Relaxed structures: MgSiO3

The crystal structure of MgSiO3 was changed from Pbcn to R-3, C2/c or Pnma. The composition was held, and the atoms and the lattice relaxed within each structure's symmetry.

MgSiO3 (Pbcn), relaxed in PBE (VASP):
{"group": "Pbcn", "cell": {"a": 9.359, "b": 8.847, "c": 5.375}, "sites": [["Mg", "4c", 0, 0.0983, 0.75], ["Mg", "4c", 0, 0.2615, 0.25], ["O", "8d", 0.118, 0.0938, 0.0767], ["O", "8d", 0.1215, 0.2523, 0.5679], ["O", "8d", 0.1514, 0.4739, 0.2856], ["Si", "8d", 0.2079, 0.4093, 0.5633]]}
